Computed properties of Ti2Fe4SnC (R-3m)

The starting structure is that of TiFe2Sn (Fm-3m), with 1/2 of the Sn replaced by C in one ordered arrangement.

Structure relaxed by PBEsol in the program VASP. Relaxed separately: the machine-learned potential PET-OMat-S.

Computing times, on virtual CPUs of a shared server
Method | k-points | One run
PBEsol (VASP) | 11×11×11 | 3.7 min on 2 CPUs
PET-OMat-S | n/a | under 1 s on 1 CPU
One run is the wall time to compute the 8-atom cell from scratch, at fixed geometry with those k-points, plus any analysis of its bands, orbitals and charges, which differs between methods.

A machine-learned potential finds that this structure, once disturbed, distorts and gains at least 257 meV per atom. The density of states is a broadened average over interpolated bands, and can be 20% or more from the value at the Fermi level itself. The orbitals' densities at the program's own Fermi level add up to more than the PBEsol density of states. Two such values in three are over 10% too low, and some by half. The properties listed below are for a state with no moment on Fe. The formation energy's elemental references include diamond-cubic C.

The crystal is trigonal (R-3m). Its primitive cell in fractional coordinates:
a, b, c = 4.062, 4.062, 6.862 Å; α, β, γ = 90°, 107.22°, 120°
C 0 0.5 0.5
Ti 0.512 0.756 0.268
Ti 0.488 0.244 0.732
Fe 0.7373 0.8687 0.606
Fe 0.2627 0.1313 0.394
Fe 0.7831 0.3915 0.1746
Fe 0.2169 0.6085 0.8254
Sn 0 0 0

Property | Method and value
Formation energy (eV/atom) | PBEsol gives 0.087, PET-OMat-S gives 0.151
Volume per atom (Å³) | PBEsol gives 11.52, PET-OMat-S gives 12.20
Bulk modulus (GPa) | PET-OMat-S gives 147
Density of states at E_F (states/eV per atom) | PBEsol gives 0.37

It has no band gap in PBEsol, and the states at the Fermi level are mainly Fe d.

At 0 K, PET-OMat-S finds it unstable, with imaginary vibration at the zone centre (down to 286i cm⁻¹). In PBEsol it is unstable against its elements.